Relaxed structures: InP

Films of InP with (10-10) faces were cut to different thicknesses. Each has the bulk's composition, and bare surfaces. The in-plane lattice was held at the bulk's, and all atoms relaxed.

The (10-10) surface of InP (P63mc), 3.6 Å film, relaxed in LDA:
4
Lattice="4.1111 0 0 0 6.7528 0 0 0 14.1868" pbc="T T F"
P 2.056 4.369 6.193
In 0 3.228 6.966
In 2.056 6.605 7.221
P 0 0.992 7.994

The (10-10) surface of InP (P63mc), 7.1 Å film, relaxed in LDA:
8
Lattice="4.1111 0 0 0 6.7528 0 0 0 17.7471" pbc="T T F"
P 2.056 4.2 6.223
In 2.056 6.485 7.062
In 0 3.54 7.526
P 0 0.969 7.748
P 0 4.345 9.999
In 0 0.163 10.221
In 2.056 3.109 10.685
P 2.056 0.823 11.524

The (10-10) surface of InP (P63mc), 10.7 Å film, relaxed in LDA:
12
Lattice="4.1111 0 0 0 6.7528 0 0 0 21.3075" pbc="T T F"
P 2.056 4.148 6.24
In 2.056 6.439 7.039
In 0 3.514 7.562
P 0 0.942 7.709
P 0 4.293 10
In 0 0.078 10.128
In 2.056 3.454 11.18
P 2.056 0.917 11.307
P 2.056 4.319 13.598
In 2.056 0.138 13.745
In 0 3.062 14.268
P 0 0.771 15.068

The (10-10) surface of InP (P63mc), 14.2 Å film, relaxed in LDA:
16
Lattice="4.1111 0 0 0 6.7528 0 0 0 24.8679" pbc="T T F"
P 2.056 4.124 6.245
In 2.056 6.418 7.032
In 0 3.5 7.574
P 0 0.925 7.7
P 0 4.266 10.013
In 0 0.045 10.109
In 2.056 3.446 11.21
P 2.056 0.912 11.274
P 2.056 4.288 13.594
In 2.056 0.069 13.658
In 0 3.421 14.758
P 0 0.89 14.855
P 0 4.301 17.168
In 0 0.124 17.294
In 2.056 3.041 17.836
P 2.056 0.747 18.623
